Tetragonal Fe2Pt2Co3 from first principles

Fe2Pt2Co3 was modelled from Fe2Pt2Ni3 (I4/mmm; itself made from Ni by substitution) by replacing Ni by Co.

Structure relaxed by PBE in the program VASP. Relaxed separately: the machine-learned potential MACE-MPA-0.

Computing times, on virtual CPUs of a shared server
Method | k-points | Work | Runs | Total CPU time
PBE (VASP) | 13×13×13 | 5 cells of 7 atoms, relaxed | 25 | 11 h
This crystal was computed as one of a series. A total includes any relaxation, mostly from another method's geometry, and further runs for band edges, spin states, other properties or references, whose cells and meshes can differ.

The density of states is a broadened average over interpolated bands, and can be 20% or more from the value at the Fermi level itself. The spins were started parallel, and another order may lie lower.

Property | Method and value
Formation energy (eV/atom) | PBE gives −0.044, MACE-MPA-0 gives −0.043
Spin moment per atom (μB) | PBE gives 1.62
Volume per atom (Å³) | PBE gives 12.74, MACE-MPA-0 gives 12.83
Bulk modulus (GPa) | MACE-MPA-0 gives 195
Density of states at E_F (states/eV per atom) | PBE gives 1.07

It has no band gap in PBE, and the states at the Fermi level are mainly Co d and Fe d. The force field EAM has no result, as it relaxes the parent to another structure.

At 0 K, MACE-MPA-0 finds no imaginary vibration at the zone centre.

{"space_group": "I4/mmm (No. 139)", "abc_angstrom": [2.66, 2.66, 25.221], "angles": [90, 90, 90], "sites": [["Fe", "4e", 0, 0, 0.2141], ["Co", "4e", 0, 0, 0.0628], ["Co", "2b", 0, 0, 0.5], ["Pt", "4e", 0, 0, 0.3617]]}